Relaxed structures: HfMo2O8

In HfMo2O8, every O atom was replaced by S or Se. Each began in the structure of HfMo2O8, and the atoms and the lattice relaxed within its symmetry.

HfMo2O8 (P-3m1), relaxed in rVV10 (our DFT code) (doubtful: it relaxed to a cell whose proportions differ from the given one's by over 8%):
{"group": "P-3m1", "cell": {"a": 5.938, "c": 5.753}, "sites": [["Hf", "1a", 0, 0, 0], ["Mo", "2d", "1/3", "2/3", 0.3053], ["O", "2d", "1/3", "2/3", 0.6047], ["O", "6i", 0.1668, 0.3336, 0.2054]]}

HfMo2O8 (P-3m1), relaxed in rev-vdW-DF2 (VASP):
{"group": "P-3m1", "cell": {"a": 5.883, "c": 5.902}, "sites": [["Hf", "1a", 0, 0, 0], ["Mo", "2d", "1/3", "2/3", 0.2975], ["O", "2d", "1/3", "2/3", 0.5879], ["O", "6i", 0.1665, 0.333, 0.1988]]}

HfMo2S8 (P-3m1), unstable to distortion according to a learned potential, relaxed in HSE06+D3 (VASP) (doubtful: two programs disagree under rVV10):
{"group": "P-3m1", "cell": {"a": 7.137, "c": 6.528}, "sites": [["Hf", "1a", 0, 0, 0], ["Mo", "2d", "1/3", "2/3", 0.3171], ["S", "2d", "1/3", "2/3", 0.6359], ["S", "6i", 0.1618, 0.3235, 0.2289]]}

HfMo2S8 (P-3m1), unstable to distortion according to a learned potential, relaxed in rVV10 (our DFT code) (doubtful: two programs disagree under rVV10):
{"group": "P-3m1", "cell": {"a": 7.255, "c": 6.154}, "sites": [["Hf", "1a", 0, 0, 0], ["Mo", "2d", "1/3", "2/3", 0.3388], ["S", "2d", "1/3", "2/3", 0.6855], ["S", "6i", 0.1615, 0.3231, 0.2452]]}

HfMo2S8 (P-3m1), unstable to distortion according to a learned potential, relaxed in r2SCAN+D3(BJ) (our DFT code) (doubtful: two programs disagree under rVV10):
{"group": "P-3m1", "cell": {"a": 7.179, "c": 6.168}, "sites": [["Hf", "1a", 0, 0, 0], ["Mo", "2d", "1/3", "2/3", 0.3344], ["S", "2d", "1/3", "2/3", 0.6756], ["S", "6i", 0.1618, 0.3236, 0.2413]]}

HfMo2Se8 (P-3m1), unstable to distortion according to a learned potential, relaxed in rev-vdW-DF2 (VASP):
{"group": "P-3m1", "cell": {"a": 7.568, "c": 6.237}, "sites": [["Hf", "1a", 0, 0, 0], ["Mo", "2d", "1/3", "2/3", 0.3436], ["Se", "2d", "1/3", "2/3", 0.7058], ["Se", "6i", 0.1593, 0.3186, 0.255]]}
